Relaxed structures: TiNbCu4

Biaxial strain was applied to TiNbCu4 in the (001) plane. Positive strain is tensile. Indices refer to the conventional cell of the ordered crystal (Amm2). The atoms and the rest of the lattice relaxed, so that the only stress is the imposed one.

TiNbCu4 (Amm2), relaxed in r2SCAN (VASP):
{"group": "Amm2", "cell": {"a": 4.369, "b": 8.164, "c": 4.535}, "sites": [["Cu", "4d", 0, 0.1758, 0.3092], ["Cu", "4e", 0.5, 0.1778, 0.6886], ["Nb", "2a", 0, 0, 0.7931], ["Ti", "2b", 0.5, 0, 0.2113]]}

TiNbCu4 (Amm2), -1% biaxial strain in the (001) plane, relaxed in r2SCAN (VASP):
{"group": "Amm2", "cell": {"a": 4.325, "b": 8.08, "c": 4.587}, "sites": [["Cu", "4d", 0, 0.175, 0.3164], ["Cu", "4e", 0.5, 0.1772, 0.681], ["Nb", "2a", 0, 0, 0.7993], ["Ti", "2b", 0.5, 0, 0.2059]]}

TiNbCu4 (Amm2), -1% biaxial strain in the (001) plane, relaxed in PBEsol (VASP):
{"group": "Amm2", "cell": {"a": 4.303, "b": 8.009, "c": 4.571}, "sites": [["Cu", "4d", 0, 0.174, 0.3178], ["Cu", "4e", 0.5, 0.1765, 0.6793], ["Nb", "2a", 0, 0, 0.8019], ["Ti", "2b", 0.5, 0, 0.204]]}

TiNbCu4 (Amm2), -0.5% biaxial strain in the (001) plane, relaxed in r2SCAN (VASP):
{"group": "Amm2", "cell": {"a": 4.347, "b": 8.121, "c": 4.56}, "sites": [["Cu", "4d", 0, 0.1754, 0.3127], ["Cu", "4e", 0.5, 0.1775, 0.6849], ["Nb", "2a", 0, 0, 0.7961], ["Ti", "2b", 0.5, 0, 0.2086]]}

TiNbCu4 (Amm2), -0.5% biaxial strain in the (001) plane, relaxed in PBEsol (VASP):
{"group": "Amm2", "cell": {"a": 4.324, "b": 8.05, "c": 4.545}, "sites": [["Cu", "4d", 0, 0.1745, 0.3144], ["Cu", "4e", 0.5, 0.1767, 0.6829], ["Nb", "2a", 0, 0, 0.7987], ["Ti", "2b", 0.5, 0, 0.2067]]}

TiNbCu4 (Amm2), +0.5% biaxial strain in the (001) plane, relaxed in r2SCAN (VASP):
{"group": "Amm2", "cell": {"a": 4.391, "b": 8.203, "c": 4.511}, "sites": [["Cu", "4d", 0, 0.1763, 0.3054], ["Cu", "4e", 0.5, 0.1779, 0.6926], ["Nb", "2a", 0, 0, 0.79], ["Ti", "2b", 0.5, 0, 0.214]]}

TiNbCu4 (Amm2), +0.5% biaxial strain in the (001) plane, relaxed in PBEsol (VASP):
{"group": "Amm2", "cell": {"a": 4.368, "b": 8.131, "c": 4.494}, "sites": [["Cu", "4d", 0, 0.1755, 0.307], ["Cu", "4e", 0.5, 0.1771, 0.6907], ["Nb", "2a", 0, 0, 0.7922], ["Ti", "2b", 0.5, 0, 0.2124]]}

TiNbCu4 (Amm2), +1% biaxial strain in the (001) plane, relaxed in r2SCAN (VASP):
{"group": "Amm2", "cell": {"a": 4.413, "b": 8.244, "c": 4.487}, "sites": [["Cu", "4d", 0, 0.1768, 0.3013], ["Cu", "4e", 0.5, 0.178, 0.6969], ["Nb", "2a", 0, 0, 0.7867], ["Ti", "2b", 0.5, 0, 0.217]]}

TiNbCu4 (Amm2), +1% biaxial strain in the (001) plane, relaxed in PBEsol (VASP):
{"group": "Amm2", "cell": {"a": 4.39, "b": 8.171, "c": 4.47}, "sites": [["Cu", "4d", 0, 0.176, 0.303], ["Cu", "4e", 0.5, 0.1773, 0.6949], ["Nb", "2a", 0, 0, 0.7888], ["Ti", "2b", 0.5, 0, 0.2154]]}

TiNbCu4 (Amm2), +1% biaxial strain in the (001) plane, other dimensions held, relaxed in r2SCAN (VASP):
{"group": "Amm2", "cell": {"a": 4.413, "b": 8.244, "c": 4.536}, "sites": [["Cu", "4d", 0, 0.1764, 0.305], ["Cu", "4e", 0.5, 0.1777, 0.6931], ["Nb", "2a", 0, 0, 0.7897], ["Ti", "2b", 0.5, 0, 0.2141]]}

TiNbCu4 (Amm2), +1% biaxial strain in the (001) plane, other dimensions held, relaxed in PBEsol (VASP):
{"group": "Amm2", "cell": {"a": 4.39, "b": 8.171, "c": 4.52}, "sites": [["Cu", "4d", 0, 0.1755, 0.3065], ["Cu", "4e", 0.5, 0.1769, 0.6914], ["Nb", "2a", 0, 0, 0.7917], ["Ti", "2b", 0.5, 0, 0.2126]]}
